Relaxed structures: LiCaN

One point defect at a time was put into LiCaN: N vacancy; Ca vacancy; H interstitial. The perfect cell has 24 atoms. Its lattice was held, and the atoms relaxed.

A neutral N vacancy in LiCaN (P42/mmc), 24-atom cell, spin-polarized, relaxed in r2SCAN (VASP):
{"group": "Immm", "cell": {"a": 7.593, "b": 7.593, "c": 12.848}, "sites": [["Ca", "8l", 0, 0.2471, 0.3775], ["Ca", "8l", 0, 0.2704, 0.1304], ["Li", "4e", 0.2436, 0.5, 0.5], ["Li", "4f", 0.2488, 0, 0.5], ["Li", "8m", 0.2406, 0, 0.2386], ["N", "2b", 0, 0.5, 0.5], ["N", "2c", 0, 0, 0.5], ["N", "2d", 0, 0.5, 0], ["N", "8k", 0.25, 0.25, 0.25]]}

A neutral N vacancy in LiCaN (P42/mmc), 24-atom cell, spin-polarized, relaxed in PBEsol (VASP):
{"group": "Immm", "cell": {"a": 7.54, "b": 7.54, "c": 12.738}, "sites": [["Ca", "8l", 0, 0.2477, 0.3768], ["Ca", "8l", 0, 0.2713, 0.1317], ["Li", "4e", 0.2464, 0.5, 0.5], ["Li", "4f", 0.2486, 0, 0.5], ["Li", "8m", 0.2392, 0, 0.2396], ["N", "2b", 0, 0.5, 0.5], ["N", "2c", 0, 0, 0.5], ["N", "2d", 0, 0.5, 0], ["N", "8k", 0.25, 0.25, 0.25]]}

A neutral Ca vacancy in LiCaN (P42/mmc), 24-atom cell, spin-polarized, relaxed in r2SCAN (VASP):
{"group": "I-4m2", "cell": {"a": 7.593, "c": 12.848}, "sites": [["Ca", "2b", 0, 0, 0.5], ["Ca", "2c", 0, 0.5, 0.25], ["Ca", "2d", 0, 0.5, 0.75], ["Ca", "4e", 0, 0, 0.2462], ["Ca", "4f", 0, 0.5, 0.001], ["Li", "16j", 0.2436, 0.2485, 0.8792], ["N", "8i", 0, 0.252, 0.6237], ["N", "8i", 0, 0.2658, 0.1344]]}

A neutral Ca vacancy in LiCaN (P42/mmc), 24-atom cell, spin-polarized, relaxed in PBEsol (VASP):
{"group": "I-4m2", "cell": {"a": 7.54, "c": 12.738}, "sites": [["Ca", "2b", 0, 0, 0.5], ["Ca", "2c", 0, 0.5, 0.25], ["Ca", "2d", 0, 0.5, 0.75], ["Ca", "4e", 0, 0, 0.2453], ["Ca", "4f", 0, 0.5, 0.0015], ["Li", "16j", 0.2443, 0.2484, 0.8789], ["N", "8i", 0, 0.2517, 0.6239], ["N", "8i", 0, 0.266, 0.1344]]}

A neutral H interstitial in LiCaN (P42/mmc), 24-atom cell, spin-polarized, relaxed in r2SCAN (VASP):
25
Lattice="0 7.5928 0 -7.5928 0 0 3.7964 3.7964 6.4242" pbc="T T T"
Li -3.72 3.732 0.298
Ca -5.649 1.892 1.57
Ca -1.792 1.892 1.57
Ca -5.69 5.731 1.596
Ca -1.751 5.731 1.596
N -5.61 3.836 3.142
N -1.831 3.836 3.142
Li -3.72 7.574 3.139
Li 0.076 3.792 3.181
Li -3.72 3.92 3.18
N -5.615 7.623 3.174
N -1.826 7.623 3.174
Li 0.076 7.654 3.247
Ca -1.952 9.546 4.714
Ca 2.104 9.546 4.714
Ca -1.817 5.745 4.793
Ca 1.969 5.745 4.793
H 0.076 8.89 5.493
Li -3.72 3.837 6.384
Li 0.076 3.802 6.357
N -3.72 5.723 6.375
N 0.076 5.682 6.406
Li -3.72 7.615 6.399
N -3.72 9.527 6.376
N 0.076 9.461 6.371

A neutral H interstitial in LiCaN (P42/mmc), 24-atom cell, spin-polarized, relaxed in PBEsol (VASP):
25
Lattice="0 7.5396 0 -7.5396 0 0 3.7698 3.7698 6.3692" pbc="T T T"
Li -3.694 3.706 0.334
Ca -5.606 1.877 1.556
Ca -1.783 1.877 1.556
Ca -5.648 5.696 1.58
Ca -1.741 5.696 1.58
N -5.57 3.811 3.109
N -1.819 3.811 3.109
Li 0.075 3.761 3.145
Li -3.694 7.523 3.126
N -5.577 7.572 3.149
N -1.812 7.572 3.149
Li -3.694 3.888 3.163
Li 0.075 7.604 3.2
Ca -1.938 9.481 4.677
Ca 2.088 9.481 4.677
Ca -1.798 5.711 4.753
Ca 1.949 5.711 4.753
H 0.075 8.786 5.431
Li -3.694 3.817 6.325
Li 0.075 3.771 6.29
N -3.694 5.689 6.32
N 0.075 9.389 6.3
N -3.694 9.468 6.323
N 0.075 5.643 6.355
Li -3.694 7.568 6.356
